Crystal record: InGaNAs (Pmm2)

This crystal was built from InGaPAs (Pmm2; itself made from GaP by substitution) by replacing P by N.

How was it computed?
The geometry is from PBE (VASP, 520 eV cutoff) under symmetry constraints. Values from the machine-learned potential PET-OMat-S follow a separate relaxation.

Computing times, on virtual CPUs of a shared server
Method | k-points | One run
PBE (VASP) | 9×9×7 | 75 s on 1 CPU
PET-OMat-S | n/a | under 1 s on 1 CPU
One run is the wall time to compute the 4-atom cell from scratch, at fixed geometry with those k-points, plus any analysis of its bands, orbitals and charges, which differs between methods.

The density of states is a broadened average over interpolated bands, and can be 20% or more from the value at the Fermi level itself. The Fermi velocity is from interpolated bands, which at times puts it 10 to 20% too low.

Where are the atoms?
The crystal is orthorhombic (Pmm2). Its primitive cell in JSON:
{"lattice_angstrom": [[3.902, 0.0, 0.0], [0.0, 3.5805, 0.0], [0.0, 0.0, 5.5634]], "species": ["N", "Ga", "As", "In"], "fractional": [[0.5, 0.0, 0.2674], [0.5, 0.5, 0.4521], [0.0, 0.5, 0.7166], [0.0, 0.0, 0.0639]]}

What does the calculation predict?
Formation energy (eV/atom): PBE gives 0.029, PET-OMat-S gives −0.007
Volume per atom (Å³): PBE gives 19.43, PET-OMat-S gives 19.47
Bulk modulus (GPa): PET-OMat-S gives 79
Density of states at E_F (states/eV per atom): PBE gives 0.25
Mean Fermi velocity (10⁵ m/s): PBE gives 5.1

It has no band gap in PBE.

What is known of its stability?
At 0 K, PET-OMat-S finds no imaginary vibration in a supercell of 32 atoms. In PBE it is unstable against its elements.